Relaxed structures from a DFT study of F on O's site in GeO2 (P3121)

They can include metastable forms and reference structures, such as a clean host or a free molecule. Learned potentials proposed many of the starting structures, and made any amorphous part.

A periodic cell (FGe24O47, charge -1), relaxed in DD-RSH-CAM:
72
Lattice="-4.9875 -8.6387 0 -9.9751 0 0 0 0 -11.3487" pbc="T T T"
Ge -13.564 -6.326 -11.342
Ge -8.646 -6.276 -11.331
Ge -6.049 -2.159 -11.222
O -9.27 -4.777 -10.788
O -1.747 -0.497 -10.842
O -4.208 -4.88 -10.693
O -6.669 -0.63 -10.737
O -8.886 -7.563 -10.233
O -13.646 -7.485 -10.08
O -11.199 -3.064 -10.013
O -6.098 -3.216 -9.879
Ge -7.711 -8.594 -9.524
Ge -7.664 -0.086 -9.457
Ge -10.205 -4.331 -9.415
Ge -5.155 -4.565 -9.239
F -7.672 -5.72 -8.853
O -11.195 -5.633 -8.901
O -8.672 -1.351 -8.895
O -3.689 -1.206 -8.859
O -6.648 -7.969 -8.351
O -11.734 -8.206 -8.104
O -4.017 -3.862 -8.109
O -9.37 -3.814 -8.006
Ge -6.249 -6.326 -7.878
Ge -3.56 -2.321 -7.566
Ge -11.155 -6.69 -7.545
Ge -8.621 -2.36 -7.511
O -4.682 -6.839 -7.098
O -7.013 -2.632 -6.973
O -1.938 -2.418 -7.016
O -9.571 -6.929 -6.948
O -12.106 -6.085 -6.257
O -7.021 -5.955 -6.33
O -4.492 -1.785 -6.216
O -9.434 -1.665 -6.16
Ge -3.77 -6.327 -5.769
Ge -8.586 -6.236 -5.724
Ge -6.099 -1.988 -5.665
Ge -1.082 -1.868 -5.644
O -4.293 -4.824 -5.113
O -9.221 -4.745 -5.139
O -6.698 -0.47 -5.141
O -1.706 -0.393 -5.057
O -13.737 -7.415 -4.413
O -8.655 -7.289 -4.35
O -11.165 -2.975 -4.335
O -6.187 -3.018 -4.291
Ge -12.669 -8.614 -3.821
Ge -10.174 -4.266 -3.798
Ge -5.208 -4.325 -3.761
Ge -7.702 -8.574 -3.748
O -11.226 -5.501 -3.249
O -8.595 -1.271 -3.168
O -3.708 -1.22 -3.182
O -6.245 -5.538 -3.136
O -11.67 -8.101 -2.519
O -4.179 -3.853 -2.468
O -9.188 -3.831 -2.461
O -6.745 -8.128 -2.393
Ge -11.081 -6.602 -1.941
Ge -3.597 -2.352 -1.885
Ge -6.13 -6.638 -1.82
Ge -8.54 -2.369 -1.846
O -9.448 -6.732 -1.448
O -1.979 -2.592 -1.368
O -4.498 -6.87 -1.35
O -6.978 -2.71 -1.229
O -11.963 -6.089 -0.559
O -9.471 -1.761 -0.534
O -4.483 -1.845 -0.508
O -6.991 -6.095 -0.432
Ge -11.087 -1.995 -0.004
